Relaxed structures: WMoS2Te2

Sheets with different numbers of (001) layers were taken from layered WMoS2Te2, stacked as in the bulk. Indices refer to the conventional cell of the ordered crystal (Pm). Each sheet stands free in vacuum, and its atoms and in-plane lattice relaxed.

WMoS2Te2 (Pm), relaxed in PBE+D3(BJ) (GPAW):
{"group": "Pm", "cell": {"a": 5.975, "b": 3.297, "c": 13.047, "beta": 96.29}, "sites": [["Mo", "1a", 0.738, 0, 0.5165], ["Mo", "1b", 0.7651, 0.5, 0.9823], ["S", "1a", 0.4927, 0, 0.6533], ["S", "1a", 0.552, 0, 0.0775], ["S", "1a", 0.8526, 0, 0.86], ["S", "1b", 0.9927, 0.5, 0.6122], ["Te", "1a", 0.0876, 0, 0.398], ["Te", "1b", 0.0738, 0.5, 0.1527], ["Te", "1b", 0.3496, 0.5, 0.8604], ["Te", "1b", 0.5858, 0.5, 0.3602], ["W", "1a", 0.1503, 0, 0.9974], ["W", "1b", 0.3596, 0.5, 0.5295]]}

A sheet of WMoS2Te2 (Pm), 1 layer, relaxed in PBE+D3(BJ) (GPAW):
6
Lattice="3.2777 0 0 0 5.9224 0 0 0 16.8053" pbc="T T F"
Te 1.639 0.226 6.485
S 0 3.155 7.469
W 0 0.891 8.524
Mo 1.639 4.55 8.707
Te 1.639 2.279 10.334
S 0 5.225 10.311

A sheet of WMoS2Te2 (Pm), 2 layers, relaxed in PBE+D3(BJ) (GPAW):
12
Lattice="3.2905 0 0 0 5.9751 0 0 0 23.3113" pbc="T T F"
Te 1.645 0.222 6.482
S 0 3.192 7.488
W 0 0.902 8.511
Mo 1.645 4.604 8.712
Te 1.645 2.295 10.292
S 0 5.302 10.3
S 0 3.437 13.013
S 1.645 0.516 13.536
W 1.645 2.807 14.619
Mo 0 5.109 14.78
Te 0 1.384 16.374
Te 1.645 4.414 16.783
